Relaxed structures: KAgC2N2

In KAgC2N2, every Ag atom was replaced by Cu or Au. Each began in the structure of KAgC2N2, and the atoms and the lattice relaxed within its symmetry.

KAgC2N2 (R-3m), relaxed in HSE06 (VASP) (doubtful: two programs disagree under PBEsol):
{"group": "R-3m", "cell": {"a": 4.35, "c": 27.874}, "sites": [["Ag", "3b", 0, 0, 0.5], ["C", "6c", 0, 0, 0.4267], ["K", "3a", 0, 0, 0], ["N", "6c", 0, 0, 0.385]]}

KAgC2N2 (R-3m), relaxed in PBEsol (GPAW) (doubtful: two programs disagree under PBEsol):
{"group": "R-3m", "cell": {"a": 4.138, "c": 27.929}, "sites": [["Ag", "3b", 0, 0, 0.5], ["C", "6c", 0, 0, 0.4282], ["K", "3a", 0, 0, 0], ["N", "6c", 0, 0, 0.3863]]}

KCuC2N2 (R-3m), unstable to distortion according to a learned potential, relaxed in PBEsol (GPAW) (doubtful: two programs disagree under PBEsol):
{"group": "R-3m", "cell": {"a": 4.141, "c": 26.901}, "sites": [["C", "6c", 0, 0, 0.0682], ["Cu", "3a", 0, 0, 0], ["K", "3b", 0, 0, 0.5], ["N", "6c", 0, 0, 0.1118]]}

KCuC2N2 (R-3m), unstable to distortion according to a learned potential, relaxed in r2SCAN (VASP) (doubtful: two programs disagree under PBEsol):
{"group": "R-3m", "cell": {"a": 4.145, "c": 27.082}, "sites": [["C", "6c", 0, 0, 0.4322], ["Cu", "3b", 0, 0, 0.5], ["K", "3a", 0, 0, 0], ["N", "6c", 0, 0, 0.389]]}

KAuC2N2 (R-3m), relaxed in PBEsol (GPAW) (doubtful: two programs disagree under PBEsol):
{"group": "R-3m", "cell": {"a": 4.086, "c": 27.896}, "sites": [["Au", "3b", 0, 0, 0.5], ["C", "6c", 0, 0, 0.4292], ["K", "3a", 0, 0, 0], ["N", "6c", 0, 0, 0.3872]]}

KAuC2N2 (R-3m), relaxed in r2SCAN (VASP) (doubtful: two programs disagree under PBEsol):
{"group": "R-3m", "cell": {"a": 4.08, "c": 28.067}, "sites": [["Au", "3a", 0, 0, 0], ["C", "6c", 0, 0, 0.0701], ["K", "3b", 0, 0, 0.5], ["N", "6c", 0, 0, 0.1117]]}
